Relaxed structures: ReSTe

In ReSTe, every Re atom was replaced by W or Pt. Each began in the structure of ReSTe, and the atoms and the lattice relaxed within its symmetry.

ReSTe (P-6m2), unstable to distortion according to a learned potential, relaxed in rev-vdW-DF2 (VASP):
{"group": "P-6m2", "cell": {"a": 3.35, "c": 13.013}, "sites": [["Re", "1a", 0, 0, 0], ["Re", "1d", "1/3", "2/3", 0.5], ["S", "2g", 0, 0, 0.3894], ["Te", "2h", "1/3", "2/3", 0.1469]]}

WSTe (P-6m2), relaxed in rev-vdW-DF2 (VASP):
{"group": "P-6m2", "cell": {"a": 3.339, "c": 13.293}, "sites": [["S", "2g", 0, 0, 0.3855], ["Te", "2h", "1/3", "2/3", 0.1434], ["W", "1a", 0, 0, 0], ["W", "1d", "1/3", "2/3", 0.5]]}

PtSTe (P-6m2), unstable to distortion according to a learned potential, relaxed in rev-vdW-DF2 (VASP):
{"group": "P-6m2", "cell": {"a": 3.627, "c": 11.291}, "sites": [["Pt", "1a", 0, 0, 0], ["Pt", "1d", "1/3", "2/3", 0.5], ["S", "2g", 0, 0, 0.3796], ["Te", "2h", "1/3", "2/3", 0.1534]]}

WSTe (P-6m2), held on the lattice of ReSTe, relaxed in rev-vdW-DF2 (VASP):
{"group": "P-6m2", "cell": {"a": 3.35, "c": 13.016}, "sites": [["S", "2g", 0, 0, 0.3835], ["Te", "2h", "1/3", "2/3", 0.1457], ["W", "1a", 0, 0, 0], ["W", "1d", "1/3", "2/3", 0.5]]}
